WHfSTe3 (P-3m1)

WHfSTe3 was derived from WMoSTe3 (P-3m1; itself made from MoTe2 by substitution) by replacing Mo by Hf.

How was it computed?
We optimised the atoms and lattice with plane-wave rev-vdW-DF2 in VASP, keeping the symmetry. We then ran r2SCAN (GPAW) on the result.

Computing times, on virtual CPUs of a shared server
Method | k-points | One run
rev-vdW-DF2 (VASP) | 10×10×1 | not given
r2SCAN (GPAW) | 10×10×1 | 11 min on 6 CPUs
HSE06 (VASP) | 6×6×1 | not given
One run is the wall time to compute the 12-atom cell from scratch, at fixed geometry with those k-points, plus any analysis of its bands, orbitals and charges, which differs between methods.

The density of states is a broadened average over interpolated bands, and can be 20% or more from the value at the Fermi level itself. The formation energy's elemental references include the S8 molecule.

Where are the atoms?
data_WHfSTe3
_symmetry_space_group_name_H-M 'P-3m1'
_symmetry_Int_Tables_number 164
_cell_length_a 3.605
_cell_length_b 3.605
_cell_length_c 27.223
_cell_angle_alpha 90
_cell_angle_beta 90
_cell_angle_gamma 120
loop_
_atom_site_label
_atom_site_fract_x
_atom_site_fract_y
_atom_site_fract_z
S1 0.3333 0.6667 0.0539
Hf1 0.6667 0.3333 0.1061
Te1 0.6667 0.3333 0.3066
Te2 0.3333 0.6667 0.1808
Te3 0.6667 0.3333 0.4385
W1 0.3333 0.6667 0.3727

What does the calculation predict?
Formation energy (eV/atom): rev-vdW-DF2 gives −0.571
Volume per atom (Å³): rev-vdW-DF2 gives 25.53
Density of states within 0.4 eV of E_F (states/eV per atom): rev-vdW-DF2 gives 0.39, r2SCAN gives 0.28

It has no band gap in rev-vdW-DF2, and the states at the Fermi level are mainly Hf d and Te p.